Relaxed structures: SnSi7C4Ge4

In SnSi7C4Ge4, every Sn atom was replaced by Zr, Nb or Pb. Each began in the structure of SnSi7C4Ge4, and the atoms and the lattice relaxed within its symmetry.

ZrSi7C4Ge4 (P3m1), unstable to distortion according to a learned potential, relaxed in PBEsol (GPAW):
{"group": "P3m1", "cell": {"a": 3.231, "c": 26.189}, "sites": [["C", "1a", 0, 0, 0.7365], ["C", "1a", 0, 0, 0.9723], ["C", "1b", "1/3", "2/3", 0.6416], ["C", "1c", "2/3", "1/3", 0.405], ["Ge", "1a", 0, 0, 0.2903], ["Ge", "1a", 0, 0, 0.528], ["Ge", "1b", "1/3", "2/3", 0.1071], ["Ge", "1c", "2/3", "1/3", 0.8606], ["Si", "1a", 0, 0, 0.0458], ["Si", "1a", 0, 0, 0.3815], ["Si", "1a", 0, 0, 0.6201], ["Si", "1a", 0, 0, 0.8092], ["Si", "1b", "1/3", "2/3", 0.715], ["Si", "1c", "2/3", "1/3", 0.477], ["Si", "1c", "2/3", "1/3", 0.9528], ["Zr", "1b", "1/3", "2/3", 0.2091]]}

NbSi7C4Ge4 (P3m1), unstable to distortion according to a learned potential, relaxed in PBEsol (GPAW):
{"group": "P3m1", "cell": {"a": 3.005, "c": 29.983}, "sites": [["C", "1a", 0, 0, 0.7303], ["C", "1a", 0, 0, 0.9941], ["C", "1b", "1/3", "2/3", 0.6452], ["C", "1c", "2/3", "1/3", 0.3815], ["Ge", "1a", 0, 0, 0.2798], ["Ge", "1a", 0, 0, 0.5398], ["Ge", "1b", "1/3", "2/3", 0.1228], ["Ge", "1c", "2/3", "1/3", 0.8875], ["Nb", "1b", "1/3", "2/3", 0.2104], ["Si", "1a", 0, 0, 0.0567], ["Si", "1a", 0, 0, 0.3612], ["Si", "1a", 0, 0, 0.6232], ["Si", "1a", 0, 0, 0.7935], ["Si", "1b", "1/3", "2/3", 0.7085], ["Si", "1c", "2/3", "1/3", 0.4463], ["Si", "1c", "2/3", "1/3", 0.9713]]}

PbSi7C4Ge4 (P3m1), unstable to distortion according to a learned potential, relaxed in PBEsol (GPAW) (doubtful):
{"group": "P3m1", "cell": {"a": 3.262, "c": 26.908}, "sites": [["C", "1a", 0, 0, 0.7363], ["C", "1a", 0, 0, 0.9645], ["C", "1b", "1/3", "2/3", 0.6443], ["C", "1c", "2/3", "1/3", 0.4154], ["Ge", "1a", 0, 0, 0.3014], ["Ge", "1a", 0, 0, 0.5342], ["Ge", "1b", "1/3", "2/3", 0.0913], ["Ge", "1c", "2/3", "1/3", 0.8561], ["Pb", "1b", "1/3", "2/3", 0.2033], ["Si", "1a", 0, 0, 0.036], ["Si", "1a", 0, 0, 0.3925], ["Si", "1a", 0, 0, 0.6237], ["Si", "1a", 0, 0, 0.807], ["Si", "1b", "1/3", "2/3", 0.7157], ["Si", "1c", "2/3", "1/3", 0.4852], ["Si", "1c", "2/3", "1/3", 0.9452]]}

PbSi7C4Ge4 (P3m1), held on the lattice of SnSi7C4Ge4, relaxed in PBEsol (GPAW):
{"group": "P3m1", "cell": {"a": 3.245, "c": 26.755}, "sites": [["C", "1a", 0, 0, 0.7362], ["C", "1a", 0, 0, 0.9652], ["C", "1b", "1/3", "2/3", 0.6439], ["C", "1c", "2/3", "1/3", 0.4144], ["Ge", "1a", 0, 0, 0.3005], ["Ge", "1a", 0, 0, 0.5338], ["Ge", "1b", "1/3", "2/3", 0.0927], ["Ge", "1c", "2/3", "1/3", 0.8568], ["Pb", "1b", "1/3", "2/3", 0.2039], ["Si", "1a", 0, 0, 0.0369], ["Si", "1a", 0, 0, 0.3915], ["Si", "1a", 0, 0, 0.6233], ["Si", "1a", 0, 0, 0.8071], ["Si", "1b", "1/3", "2/3", 0.7156], ["Si", "1c", "2/3", "1/3", 0.4844], ["Si", "1c", "2/3", "1/3", 0.946]]}
